Relaxed structures: Sr3CaS4

In Sr3CaS4, one S atom in 16 (next to 1 Ca and 5 Sr) was replaced by N or P. All runs used one cell of 32 atoms, in which the atoms and the lattice relaxed.

N substituting for S (next to 1 Ca and 5 Sr) in Sr3CaS4 (Cmmm), 1 in 16, spin-polarized, relaxed in HSE06:
{"group": "Imm2", "cell": {"a": 8.392, "b": 16.656, "c": 11.861}, "sites": [["Ca", "2a", 0, 0, 0.4986], ["Ca", "2b", 0, 0.5, 0.4886], ["Ca", "4d", 0, 0.2489, 0.502], ["N", "2b", 0, 0.5, 0.2565], ["S", "2a", 0, 0, 0.2543], ["S", "2a", 0, 0, 0.7459], ["S", "2b", 0, 0.5, 0.7471], ["S", "4d", 0, 0.2454, 0.7456], ["S", "4d", 0, 0.2523, 0.254], ["S", "8e", 0.24, 0.3755, 0.4993], ["S", "8e", 0.243, 0.1246, 0.5007], ["Sr", "2a", 0, 0, 0.0016], ["Sr", "2b", 0, 0.5, 0.0068], ["Sr", "4d", 0, 0.2489, 0.9981], ["Sr", "8e", 0.2407, 0.3819, 0.2503], ["Sr", "8e", 0.2474, 0.374, 0.75]]}

N substituting for S (next to 1 Ca and 5 Sr) in Sr3CaS4 (Cmmm), 1 in 16, spin-polarized, relaxed in PBEsol:
{"group": "Imm2", "cell": {"a": 8.299, "b": 16.468, "c": 11.733}, "sites": [["Ca", "2a", 0, 0, 0.4988], ["Ca", "2b", 0, 0.5, 0.4888], ["Ca", "4d", 0, 0.2488, 0.5018], ["N", "2b", 0, 0.5, 0.2571], ["S", "2a", 0, 0, 0.2545], ["S", "2a", 0, 0, 0.7457], ["S", "2b", 0, 0.5, 0.7468], ["S", "4d", 0, 0.2446, 0.7454], ["S", "4d", 0, 0.2522, 0.2543], ["S", "8e", 0.2397, 0.3754, 0.4994], ["S", "8e", 0.2426, 0.1246, 0.5005], ["Sr", "2a", 0, 0, 0.0014], ["Sr", "2b", 0, 0.5, 0.0068], ["Sr", "4d", 0, 0.2488, 0.9981], ["Sr", "8e", 0.2396, 0.3823, 0.2504], ["Sr", "8e", 0.2473, 0.3738, 0.7499]]}

N substituting for S (next to 1 Ca and 5 Sr) in Sr3CaS4 (Cmmm), 1 in 16, spin-polarized, relaxed in r2SCAN:
{"group": "Imm2", "cell": {"a": 8.398, "b": 16.668, "c": 11.872}, "sites": [["Ca", "2a", 0, 0, 0.4987], ["Ca", "2b", 0, 0.5, 0.4892], ["Ca", "4d", 0, 0.2488, 0.5019], ["N", "2b", 0, 0.5, 0.2569], ["S", "2a", 0, 0, 0.2545], ["S", "2a", 0, 0, 0.7457], ["S", "2b", 0, 0.5, 0.7469], ["S", "4d", 0, 0.2452, 0.7455], ["S", "4d", 0, 0.2523, 0.2542], ["S", "8e", 0.2397, 0.3755, 0.4993], ["S", "8e", 0.2427, 0.1246, 0.5006], ["Sr", "2a", 0, 0, 0.0015], ["Sr", "2b", 0, 0.5, 0.0065], ["Sr", "4d", 0, 0.2489, 0.9981], ["Sr", "8e", 0.2403, 0.3821, 0.2503], ["Sr", "8e", 0.2474, 0.3739, 0.7499]]}

P substituting for S (next to 1 Ca and 5 Sr) in Sr3CaS4 (Cmmm), 1 in 16, spin-polarized, relaxed in HSE06:
{"group": "Imm2", "cell": {"a": 8.484, "b": 16.793, "c": 11.94}, "sites": [["Ca", "2a", 0, 0, 0.4996], ["Ca", "2b", 0, 0.5, 0.5036], ["Ca", "4d", 0, 0.251, 0.499], ["P", "2b", 0, 0.5, 0.2563], ["S", "2a", 0, 0, 0.2539], ["S", "2a", 0, 0, 0.7455], ["S", "2b", 0, 0.5, 0.7457], ["S", "4d", 0, 0.251, 0.7459], ["S", "4d", 0, 0.2526, 0.2542], ["S", "8e", 0.2403, 0.1254, 0.4993], ["S", "8e", 0.2434, 0.3743, 0.5007], ["Sr", "2a", 0, 0, 0.9999], ["Sr", "2b", 0, 0.5, 0.9971], ["Sr", "4d", 0, 0.251, 0.0009], ["Sr", "8e", 0.2435, 0.1256, 0.7498], ["Sr", "8e", 0.2488, 0.1252, 0.2499]]}

P substituting for S (next to 1 Ca and 5 Sr) in Sr3CaS4 (Cmmm), 1 in 16, spin-polarized, relaxed in PBEsol:
{"group": "Imm2", "cell": {"a": 8.351, "b": 16.668, "c": 11.812}, "sites": [["Ca", "2a", 0, 0, 0.5], ["Ca", "2b", 0, 0.5, 0.5027], ["Ca", "4d", 0, 0.2506, 0.4991], ["P", "2b", 0, 0.5, 0.2563], ["S", "2a", 0, 0, 0.2542], ["S", "2a", 0, 0, 0.7453], ["S", "2b", 0, 0.5, 0.7454], ["S", "4d", 0, 0.2508, 0.7456], ["S", "4d", 0, 0.2508, 0.2545], ["S", "8e", 0.2401, 0.1254, 0.4993], ["S", "8e", 0.2428, 0.3743, 0.5006], ["Sr", "2a", 0, 0, 0.9995], ["Sr", "2b", 0, 0.5, 0.998], ["Sr", "4d", 0, 0.2508, 0.0008], ["Sr", "8e", 0.2463, 0.1265, 0.7498], ["Sr", "8e", 0.2491, 0.1248, 0.2499]]}

P substituting for S (next to 1 Ca and 5 Sr) in Sr3CaS4 (Cmmm), 1 in 16, spin-polarized, relaxed in r2SCAN:
{"group": "Imm2", "cell": {"a": 8.491, "b": 16.806, "c": 11.951}, "sites": [["Ca", "2a", 0, 0, 0.4996], ["Ca", "2b", 0, 0.5, 0.5036], ["Ca", "4d", 0, 0.2509, 0.4991], ["P", "2b", 0, 0.5, 0.2565], ["S", "2a", 0, 0, 0.2541], ["S", "2a", 0, 0, 0.7453], ["S", "2b", 0, 0.5, 0.7454], ["S", "4d", 0, 0.2509, 0.7457], ["S", "4d", 0, 0.2525, 0.2544], ["S", "8e", 0.24, 0.1254, 0.4993], ["S", "8e", 0.243, 0.3743, 0.5007], ["Sr", "2a", 0, 0, 0.9998], ["Sr", "2b", 0, 0.5, 0.9973], ["Sr", "4d", 0, 0.251, 0.0008], ["Sr", "8e", 0.2439, 0.1255, 0.7498], ["Sr", "8e", 0.2489, 0.1252, 0.2499]]}
